Relaxed structures: KLaTi2O6

In KLaTi2O6, one K atom in 4 was replaced by Na or Ba. All runs used one cell of 40 atoms, in which the atoms and the lattice relaxed.

Na substituting for K in KLaTi2O6 (Pmm2), 1 in 4, relaxed in PBEsol (VASP):
40
Lattice="-0.0001 -0.0004 -7.7307 0.0001 -7.7999 -0.0004 -7.7671 -0.0001 -3.8655" pbc="T T T"
Na -5.822 -3.902 -9.939
La -5.822 -0.003 -9.942
O -7.678 -3.903 -8.179
O -3.967 -3.902 -8.182
O -5.823 -6.061 -8.069
O -5.823 -1.744 -8.068
O -1.939 -5.96 -8.021
Ti -7.757 -5.794 -8.012
Ti -3.885 -5.795 -8.012
Ti -7.757 -2.01 -8.014
Ti -3.885 -2.011 -8.014
O -1.94 -1.845 -8.02
O -3.838 -0.002 -7.828
O -0.024 -6.168 -6.089
O -7.731 -5.847 -6.089
O -3.917 -5.844 -6.088
K -5.822 -3.902 -6.078
K -1.96 -3.902 -6.08
O -7.731 -1.958 -6.087
O -3.917 -1.961 -6.087
O -0.025 -1.638 -6.088
La -5.821 -0.002 -6.079
La -1.981 -0.002 -6.078
O -3.839 -0.003 -4.351
O -1.94 -5.959 -4.156
O -1.941 -1.846 -4.155
O -5.823 -6.064 -4.108
Ti -7.757 -5.796 -4.136
Ti -3.885 -5.795 -4.135
Ti -7.756 -2.009 -4.137
Ti -3.885 -2.009 -4.138
O -5.823 -1.742 -4.106
O -7.678 -3.903 -3.991
O -3.968 -3.902 -3.989
O -0.043 -0.003 -3.967
O -3.855 -6.17 -2.223
K -1.916 -3.902 -2.214
O -3.855 -1.634 -2.222
La -1.894 -0.003 -2.213
O -0.042 -0.002 -0.483

Ba substituting for K in KLaTi2O6 (Pmm2), 1 in 4, relaxed in PBEsol (VASP):
{"group": "Amm2", "cell": {"a": 7.805, "b": 15.65, "c": 7.808}, "sites": [["Ba", "2b", 0.5, 0, 0.089], ["K", "2b", 0.5, 0, 0.5891], ["K", "4e", 0.5, 0.2499, 0.0891], ["La", "2a", 0, 0, 0.0891], ["La", "2a", 0, 0, 0.5891], ["La", "4d", 0, 0.2465, 0.089], ["O", "4c", 0.2335, 0, 0.8371], ["O", "4c", 0.2335, 0, 0.3409], ["O", "4d", 0, 0.1228, 0.3217], ["O", "4d", 0, 0.1228, 0.8561], ["O", "4e", 0.5, 0.1252, 0.8322], ["O", "4e", 0.5, 0.1252, 0.3458], ["O", "8f", 0.2153, 0.1262, 0.5889], ["O", "8f", 0.2251, 0.25, 0.839], ["O", "8f", 0.2431, 0.1237, 0.089], ["Ti", "8f", 0.2533, 0.1259, 0.8374], ["Ti", "8f", 0.2533, 0.1258, 0.3408]]}
